Computed properties of TaNbW2Co6Ni6 (Imm2)

TaNbW2Co6Ni6 was modelled from TaMoCo3Ni3 (Amm2; itself made from TaMoCo6 by substitution) by replacing Mo by W, then replacing 50% of the Ta by Nb in an ordered pattern.

Our DFT code relaxed the cell in r2SCAN, with our DFT code's soft PAW datasets, plane waves to 500 eV, Gaussian smearing of 0.1 eV. That geometry also served for the hybrid HSE06 (our DFT code). A copy was also relaxed with PBEsol (our DFT code) and the machine-learned potential PET-OMat-S.

Computing times, on virtual CPUs of a shared AMD EPYC server
Method | k-points | One run
r2SCAN (our DFT code) | 7×7×7 | 2.9 min on 2 CPUs
r2SCAN (VASP) | 7×7×7 | not given
PBEsol (our DFT code) | 7×7×7 | 2.3 min on 1 CPU
r2SCAN+rVV10 (our DFT code) | 7×7×7 | 1.8 min on 2 CPUs
HSE06 (our DFT code) | 7×7×7 | 2.9 min on 16 CPUs
PET-OMat-S | n/a | under 1 s on 1 CPU
One run is the wall time to compute the 16-atom cell from scratch, at fixed geometry with those k-points, plus any analysis of its bands, orbitals and charges, which differs between methods.

The properties listed below are for a state with no moment on Co or Ni. HSE06 tends to make a metal's bands too wide and its moments too large, so a GGA is often nearer to measurement. The density of states is a broadened average over interpolated bands, and can be 20% or more from the value at the Fermi level itself.

data_TaNbW2Co6Ni6
_symmetry_space_group_name_H-M 'Imm2'
_symmetry_Int_Tables_number 44
_cell_length_a 5.11
_cell_length_b 8.242
_cell_length_c 8.79
_cell_angle_alpha 90
_cell_angle_beta 90
_cell_angle_gamma 90
loop_
_atom_site_label
_atom_site_fract_x
_atom_site_fract_y
_atom_site_fract_z
Co1 0.2375 0.2501 0.0812
Co2 0 0 0.1625
Co3 0 0.5 0.1624
Ni1 0 0.2502 0.8393
Ni2 0.2547 0 0.4184
Ni3 0.2454 0 0.9187
W1 0 0.25 0.3329
Nb1 0 0 0.6657
Ta1 0.5 0 0.1657

At 0 K, PBEsol finds no imaginary vibration at the zone centre.

Property | r2SCAN | HSE06 | PBEsol | PET-OMat-S
Formation energy (eV/atom) | −0.073 | n/a | −0.224 | −0.173
Volume per atom (Å³) | 11.57 | n/a | 11.47 | 11.90
Bulk modulus (GPa) | n/a | n/a | 276 | 237
Density of states within 0.4 eV of E_F (states/eV per atom) | 0.68 | 0.35 | 0.70 | n/a
Shear modulus (GPa) | n/a | n/a | 125 | 110
Debye temperature from elasticity (K) | n/a | n/a | 473 | 446

It has no band gap in r2SCAN, and the states at the Fermi level are mainly Co d and Ni d. It has none in HSE06 either.